Relaxed structures: BeMg3Hg3S7

Biaxial strain was applied to BeMg3Hg3S7 in the (0001) plane. Positive strain is tensile. Indices refer to the conventional cell of the ordered crystal (R3m). The atoms and the rest of the lattice relaxed, so that the only stress is the imposed one.

BeMg3Hg3S7 (R3m), +0.5% biaxial strain in the (0001) plane, relaxed in LDA (VASP):
{"group": "R3m", "cell": {"a": 3.965, "c": 68.215}, "sites": [["Be", "3a", 0, 0, 0.4312], ["Hg", "3a", 0, 0, 0.0019], ["Hg", "3a", 0, 0, 0.5706], ["Hg", "3a", 0, 0, 0.72], ["Mg", "3a", 0, 0, 0.1397], ["Mg", "3a", 0, 0, 0.2851], ["Mg", "3a", 0, 0, 0.8537], ["S", "3a", 0, 0, 0.0383], ["S", "3a", 0, 0, 0.1751], ["S", "3a", 0, 0, 0.3204], ["S", "3a", 0, 0, 0.4613], ["S", "3a", 0, 0, 0.6071], ["S", "3a", 0, 0, 0.7566], ["S", "3a", 0, 0, 0.889]]}

BeMg3Hg3S7 (R3m), +1% biaxial strain in the (0001) plane, relaxed in LDA (VASP):
{"group": "R3m", "cell": {"a": 3.985, "c": 67.915}, "sites": [["Be", "3a", 0, 0, 0.5688], ["Hg", "3a", 0, 0, 0.2802], ["Hg", "3a", 0, 0, 0.4295], ["Hg", "3a", 0, 0, 0.9982], ["Mg", "3a", 0, 0, 0.1463], ["Mg", "3a", 0, 0, 0.715], ["Mg", "3a", 0, 0, 0.8604], ["S", "3a", 0, 0, 0.1109], ["S", "3a", 0, 0, 0.2433], ["S", "3a", 0, 0, 0.3928], ["S", "3a", 0, 0, 0.5386], ["S", "3a", 0, 0, 0.6795], ["S", "3a", 0, 0, 0.8248], ["S", "3a", 0, 0, 0.9617]]}

BeMg3Hg3S7 (R3m), +1.5% biaxial strain in the (0001) plane, relaxed in LDA (VASP):
{"group": "R3m", "cell": {"a": 4.005, "c": 67.615}, "sites": [["Be", "3a", 0, 0, 0.5688], ["Hg", "3a", 0, 0, 0.2804], ["Hg", "3a", 0, 0, 0.4296], ["Hg", "3a", 0, 0, 0.9984], ["Mg", "3a", 0, 0, 0.1464], ["Mg", "3a", 0, 0, 0.7151], ["Mg", "3a", 0, 0, 0.8604], ["S", "3a", 0, 0, 0.1107], ["S", "3a", 0, 0, 0.2433], ["S", "3a", 0, 0, 0.3927], ["S", "3a", 0, 0, 0.5384], ["S", "3a", 0, 0, 0.6794], ["S", "3a", 0, 0, 0.8247], ["S", "3a", 0, 0, 0.9616]]}

BeMg3Hg3S7 (R3m), +1.5% biaxial strain in the (0001) plane, other dimensions held, relaxed in LDA (VASP):
{"group": "R3m", "cell": {"a": 4.005, "c": 68.515}, "sites": [["Be", "3a", 0, 0, 0.5688], ["Hg", "3a", 0, 0, 0.2803], ["Hg", "3a", 0, 0, 0.4295], ["Hg", "3a", 0, 0, 0.9982], ["Mg", "3a", 0, 0, 0.1462], ["Mg", "3a", 0, 0, 0.7149], ["Mg", "3a", 0, 0, 0.8604], ["S", "3a", 0, 0, 0.1108], ["S", "3a", 0, 0, 0.2435], ["S", "3a", 0, 0, 0.3929], ["S", "3a", 0, 0, 0.5387], ["S", "3a", 0, 0, 0.6794], ["S", "3a", 0, 0, 0.8249], ["S", "3a", 0, 0, 0.9617]]}
